Relaxed structures: ReTe2

The crystal structure of ReTe2 was changed from trigonal prismatic (2H) to octahedral (1T) or pyrite. The composition was held, and the atoms and the lattice relaxed within each structure's symmetry.

ReTe2 (P-3m1), spin-polarized, unstable to distortion according to a learned potential, relaxed in rev-vdW-DF2 (VASP):
{"group": "P-3m1", "cell": {"a": 3.769, "c": 6.171}, "sites": [["Re", "1a", 0, 0, 0], ["Te", "2d", "1/3", "2/3", 0.2622]]}

ReTe2 (P-3m1), spin-polarized, unstable to distortion according to a learned potential, relaxed in r2SCAN+rVV10 (VASP):
{"group": "P-3m1", "cell": {"a": 3.786, "c": 6.226}, "sites": [["Re", "1a", 0, 0, 0], ["Te", "2d", "1/3", "2/3", 0.258]]}

ReTe2 (Pa-3), relaxed in r2SCAN+rVV10 (VASP):
{"group": "Pa-3", "cell": {"a": 6.512}, "sites": [["Re", "4a", 0, 0, 0], ["Te", "8c", 0.1333, 0.6333, 0.8667]]}
